Cubic ScTaMo4 from first principles

The starting structure is that of ZrW2 (Fd-3m), with Zr replaced by equal parts of Sc and Ta and W replaced by Mo in one ordered arrangement.

PBE: plane-wave DFT (VASP), gave the structure
SevenNet-l3i5: machine-learned potential, relaxed for itself
r2SCAN: meta-GGA DFT (Quantum ESPRESSO), at the PBE geometry

Computing times, on virtual CPUs of a shared server
Method | k-points | One run
PBE (VASP) | 8×8×8 | not given
r2SCAN (Quantum ESPRESSO) | 8×8×8 | 6.9 min on 4 CPUs
SevenNet-l3i5 | n/a | under 1 s on 1 CPU
One run is the wall time to compute the 6-atom cell from scratch, at fixed geometry with those k-points, plus any analysis of its bands, orbitals and charges, which differs between methods.

The density of states is a broadened average over interpolated bands, and can be 20% or more from the value at the Fermi level itself.

Cubic, F-43m (No. 216), with a = 7.501 Å
Sc 4a (0, 0, 0)
Mo 16e (0.125, 0.125, 0.375)
Ta 4d (1/4, 1/4, 3/4)

At 0 K, PBE finds no imaginary vibration at the zone centre.

Property | Method and value
Formation energy (eV/atom) | PBE gives −0.029, SevenNet-l3i5 gives −0.105
Bulk modulus (GPa) | SevenNet-l3i5 gives 235
Density of states within 0.4 eV of E_F (states/eV per atom) | PBE gives 0.58, r2SCAN gives 0.51